Crystal record: C3H5AuFAs (P21/m)

C3H5AuFAs was derived from C3H5AuClN (P21) by replacing Cl by F, then replacing N by As.

How was it computed?
We optimised the atoms and lattice with plane-wave r2SCAN+D3(BJ) in our DFT code, keeping the symmetry. For comparison we relaxed it with rVV10 (our DFT code).

Computing times, on virtual CPUs of a shared AMD EPYC server
Method | k-points | One run
r2SCAN+D3(BJ) (our DFT code) | 5×4×3 | 58 s on 1 CPU
r2SCAN+D3(BJ) (VASP) | 5×4×3 | not given
rVV10 (our DFT code) | 5×4×3 | 31 s on 1 CPU
r2SCAN+D4+SOC (our DFT code) | 5×4×3 | 2.1 min on 2 CPUs
TASK (VASP) | 5×4×3 | not given
HISS (our DFT code) | 4×4×3 | 91 s on 2 CPUs
HSE06+D3(BJ) (VASP) | 4×4×3 | not given
One run is the wall time to compute the 22-atom cell from scratch, at fixed geometry with those k-points, plus any analysis of its bands, orbitals and charges, which differs between methods. Semilocal runs correct the energies, forces and stresses of HISS (our DFT code) and HSE06+D3(BJ) (VASP) for a coarse k-mesh, and a single run's time leaves them out.

An atom moved by 0.9 Å as the cell relaxed, so its bonds may not be those that it was built with. The cell's proportions changed by 88% as it relaxed. A machine-learned potential finds that this structure, once disturbed, distorts and gains at least 38 meV per atom. The formation energy's elemental references include diamond-cubic C.

Where are the atoms?
The crystal is monoclinic, P21/m (No. 11), with a = 4.571 Å, b = 3.911 Å, c = 11.762 Å, β = 92.8°. Its sites are H 4f (0.347, 0.028, 0.3283), 2e (0.647, 1/4, 0.4897), 4f (0.122, 0.525, 0.5999); C 2e (0.858, 1/4, 0.0748), 2e (0.488, 1/4, 0.3194), 2e (0.742, 1/4, 0.4061); As 2e (0.506, 1/4, 0.1502); F 2e (0.006, 3/4, 0.2607); Au 2e (0.129, 3/4, 0.0975).

What does the calculation predict?
Formation energy (eV/atom): r2SCAN+D3(BJ) gives 0.008, rVV10 gives −0.010
Volume per atom (Å³): r2SCAN+D3(BJ) gives 9.55, rVV10 gives 10.04
Highest TO phonon at Γ (cm⁻¹): r2SCAN+D3(BJ) gives 3207, rVV10 gives 3103

It has no band gap in r2SCAN+D3(BJ). It has none in HISS or HSE06+D3(BJ) either. TASK in the program GPAW has no result, as it didn't converge within the allowed steps.

What is known of its stability?
At 0 K, r2SCAN+D3(BJ) finds it unstable, with imaginary vibration at the zone centre (down to 207i cm⁻¹).